Relaxed structures: TaNb2Rh3

In TaNb2Rh3, one Ta atom in 4 was replaced by V, Hf or W. All runs used one cell of 24 atoms, in which the atoms and the lattice relaxed.

TaNb2Rh3 (P4/mmm), relaxed in r2SCAN+rVV10:
{"group": "P4/mmm", "cell": {"a": 2.846, "c": 11.468}, "sites": [["Nb", "2g", 0, 0, 0.3331], ["Rh", "1d", 0.5, 0.5, 0.5], ["Rh", "2h", 0.5, 0.5, 0.1642], ["Ta", "1a", 0, 0, 0]]}

TaNb2Rh3 (P4/mmm), relaxed in HSE06:
{"group": "P4/mmm", "cell": {"a": 2.844, "c": 11.455}, "sites": [["Nb", "2g", 0, 0, 0.3333], ["Rh", "1d", 0.5, 0.5, 0.5], ["Rh", "2h", 0.5, 0.5, 0.1643], ["Ta", "1a", 0, 0, 0]]}

TaNb2Rh3 (P4/mmm), relaxed in HSEsol:
{"group": "P4/mmm", "cell": {"a": 2.822, "c": 11.385}, "sites": [["Nb", "2g", 0, 0, 0.3333], ["Rh", "1d", 0.5, 0.5, 0.5], ["Rh", "2h", 0.5, 0.5, 0.1645], ["Ta", "1a", 0, 0, 0]]}

V substituting for Ta in TaNb2Rh3 (P4/mmm), 1 in 4, relaxed in r2SCAN:
{"group": "I4/mmm", "cell": {"a": 5.692, "c": 22.891}, "sites": [["Nb", "4e", 0, 0, 0.1669], ["Nb", "4e", 0, 0, 0.3347], ["Nb", "8g", 0, 0.5, 0.1659], ["Rh", "8f", 0.25, 0.25, 0.25], ["Rh", "16m", 0.2468, 0.2468, 0.0802], ["Ta", "2b", 0, 0, 0.5], ["Ta", "4c", 0, 0.5, 0], ["V", "2a", 0, 0, 0]]}

V substituting for Ta in TaNb2Rh3 (P4/mmm), 1 in 4, relaxed in PBEsol:
{"group": "I4/mmm", "cell": {"a": 5.652, "c": 22.794}, "sites": [["Nb", "4e", 0, 0, 0.167], ["Nb", "4e", 0, 0, 0.3345], ["Nb", "8g", 0, 0.5, 0.166], ["Rh", "8f", 0.25, 0.25, 0.25], ["Rh", "16m", 0.2467, 0.2467, 0.0807], ["Ta", "2b", 0, 0, 0.5], ["Ta", "4c", 0, 0.5, 0], ["V", "2a", 0, 0, 0]]}

V substituting for Ta in TaNb2Rh3 (P4/mmm), 1 in 4, relaxed in r2SCAN+rVV10:
{"group": "I4/mmm", "cell": {"a": 5.674, "c": 22.832}, "sites": [["Nb", "4e", 0, 0, 0.1669], ["Nb", "4e", 0, 0, 0.3347], ["Nb", "8g", 0, 0.5, 0.1659], ["Rh", "8f", 0.25, 0.25, 0.25], ["Rh", "16m", 0.2468, 0.2468, 0.0803], ["Ta", "2b", 0, 0, 0.5], ["Ta", "4c", 0, 0.5, 0], ["V", "2a", 0, 0, 0]]}

V substituting for Ta in TaNb2Rh3 (P4/mmm), 1 in 4, relaxed in HSE06:
{"group": "I4/mmm", "cell": {"a": 5.669, "c": 22.8}, "sites": [["Nb", "4e", 0, 0, 0.1667], ["Nb", "4e", 0, 0, 0.3346], ["Nb", "8g", 0, 0.5, 0.1661], ["Rh", "8f", 0.25, 0.25, 0.25], ["Rh", "16m", 0.2473, 0.2473, 0.0805], ["Ta", "2b", 0, 0, 0.5], ["Ta", "4c", 0, 0.5, 0], ["V", "2a", 0, 0, 0]]}

V substituting for Ta in TaNb2Rh3 (P4/mmm), 1 in 4, relaxed in HSEsol:
{"group": "I4/mmm", "cell": {"a": 5.625, "c": 22.667}, "sites": [["Nb", "4e", 0, 0, 0.1669], ["Nb", "4e", 0, 0, 0.3345], ["Nb", "8g", 0, 0.5, 0.1659], ["Rh", "8f", 0.25, 0.25, 0.25], ["Rh", "16m", 0.247, 0.247, 0.0804], ["Ta", "2b", 0, 0, 0.5], ["Ta", "4c", 0, 0.5, 0], ["V", "2a", 0, 0, 0]]}

Hf substituting for Ta in TaNb2Rh3 (P4/mmm), 1 in 4, relaxed in r2SCAN:
{"group": "I4/mmm", "cell": {"a": 5.743, "c": 22.907}, "sites": [["Hf", "2a", 0, 0, 0], ["Nb", "4e", 0, 0, 0.1661], ["Nb", "4e", 0, 0, 0.3334], ["Nb", "8g", 0, 0.5, 0.1669], ["Rh", "8f", 0.25, 0.25, 0.25], ["Rh", "16m", 0.2484, 0.2484, 0.4176], ["Ta", "2b", 0, 0, 0.5], ["Ta", "4c", 0, 0.5, 0]]}

Hf substituting for Ta in TaNb2Rh3 (P4/mmm), 1 in 4, relaxed in PBEsol:
{"group": "I4/mmm", "cell": {"a": 5.701, "c": 22.815}, "sites": [["Hf", "2a", 0, 0, 0], ["Nb", "4e", 0, 0, 0.1662], ["Nb", "4e", 0, 0, 0.3333], ["Nb", "8g", 0, 0.5, 0.1669], ["Rh", "8f", 0.25, 0.25, 0.25], ["Rh", "16m", 0.2483, 0.2483, 0.417], ["Ta", "2b", 0, 0, 0.5], ["Ta", "4c", 0, 0.5, 0]]}

Hf substituting for Ta in TaNb2Rh3 (P4/mmm), 1 in 4, relaxed in r2SCAN+rVV10:
{"group": "I4/mmm", "cell": {"a": 5.725, "c": 22.848}, "sites": [["Hf", "2a", 0, 0, 0], ["Nb", "4e", 0, 0, 0.1661], ["Nb", "4e", 0, 0, 0.3335], ["Nb", "8g", 0, 0.5, 0.1668], ["Rh", "8f", 0.25, 0.25, 0.25], ["Rh", "16m", 0.2484, 0.2484, 0.4175], ["Ta", "2b", 0, 0, 0.5], ["Ta", "4c", 0, 0.5, 0]]}

Hf substituting for Ta in TaNb2Rh3 (P4/mmm), 1 in 4, relaxed in HSE06:
{"group": "I4/mmm", "cell": {"a": 5.722, "c": 22.818}, "sites": [["Hf", "2a", 0, 0, 0], ["Nb", "4e", 0, 0, 0.1662], ["Nb", "4e", 0, 0, 0.3335], ["Nb", "8g", 0, 0.5, 0.167], ["Rh", "8f", 0.25, 0.25, 0.25], ["Rh", "16m", 0.2486, 0.2486, 0.4176], ["Ta", "2b", 0, 0, 0.5], ["Ta", "4c", 0, 0.5, 0]]}

Hf substituting for Ta in TaNb2Rh3 (P4/mmm), 1 in 4, relaxed in HSEsol:
{"group": "I4/mmm", "cell": {"a": 5.679, "c": 22.678}, "sites": [["Hf", "2a", 0, 0, 0], ["Nb", "4e", 0, 0, 0.1662], ["Nb", "4e", 0, 0, 0.3335], ["Nb", "8g", 0, 0.5, 0.1669], ["Rh", "8f", 0.25, 0.25, 0.25], ["Rh", "16m", 0.2486, 0.2486, 0.4175], ["Ta", "2b", 0, 0, 0.5], ["Ta", "4c", 0, 0.5, 0]]}

W substituting for Ta in TaNb2Rh3 (P4/mmm), 1 in 4, relaxed in r2SCAN:
{"group": "I4/mmm", "cell": {"a": 5.684, "c": 23.07}, "sites": [["Nb", "4e", 0, 0, 0.1674], ["Nb", "4e", 0, 0, 0.3333], ["Nb", "8g", 0, 0.5, 0.1663], ["Rh", "8f", 0.25, 0.25, 0.25], ["Rh", "16m", 0.2484, 0.2484, 0.0816], ["Ta", "2b", 0, 0, 0.5], ["Ta", "4c", 0, 0.5, 0], ["W", "2a", 0, 0, 0]]}

W substituting for Ta in TaNb2Rh3 (P4/mmm), 1 in 4, relaxed in PBEsol:
{"group": "I4/mmm", "cell": {"a": 5.647, "c": 22.96}, "sites": [["Nb", "4e", 0, 0, 0.1674], ["Nb", "4e", 0, 0, 0.3332], ["Nb", "8g", 0, 0.5, 0.1663], ["Rh", "8f", 0.25, 0.25, 0.25], ["Rh", "16m", 0.2484, 0.2484, 0.0819], ["Ta", "2b", 0, 0, 0.5], ["Ta", "4c", 0, 0.5, 0], ["W", "2a", 0, 0, 0]]}

W substituting for Ta in TaNb2Rh3 (P4/mmm), 1 in 4, relaxed in r2SCAN+rVV10:
{"group": "I4/mmm", "cell": {"a": 5.667, "c": 23.01}, "sites": [["Nb", "4e", 0, 0, 0.1673], ["Nb", "4e", 0, 0, 0.3333], ["Nb", "8g", 0, 0.5, 0.1663], ["Rh", "8f", 0.25, 0.25, 0.25], ["Rh", "16m", 0.2485, 0.2485, 0.0817], ["Ta", "2b", 0, 0, 0.5], ["Ta", "4c", 0, 0.5, 0], ["W", "2a", 0, 0, 0]]}

W substituting for Ta in TaNb2Rh3 (P4/mmm), 1 in 4, relaxed in HSE06:
{"group": "I4/mmm", "cell": {"a": 5.657, "c": 22.998}, "sites": [["Nb", "4e", 0, 0, 0.1675], ["Nb", "4e", 0, 0, 0.3332], ["Nb", "8g", 0, 0.5, 0.1663], ["Rh", "8f", 0.25, 0.25, 0.25], ["Rh", "16m", 0.2483, 0.2483, 0.082], ["Ta", "2b", 0, 0, 0.5], ["Ta", "4c", 0, 0.5, 0], ["W", "2a", 0, 0, 0]]}

W substituting for Ta in TaNb2Rh3 (P4/mmm), 1 in 4, relaxed in HSEsol:
{"group": "I4/mmm", "cell": {"a": 5.617, "c": 22.854}, "sites": [["Nb", "4e", 0, 0, 0.1675], ["Nb", "4e", 0, 0, 0.3332], ["Nb", "8g", 0, 0.5, 0.1663], ["Rh", "8f", 0.25, 0.25, 0.25], ["Rh", "16m", 0.2483, 0.2483, 0.082], ["Ta", "2b", 0, 0, 0.5], ["Ta", "4c", 0, 0.5, 0], ["W", "2a", 0, 0, 0]]}
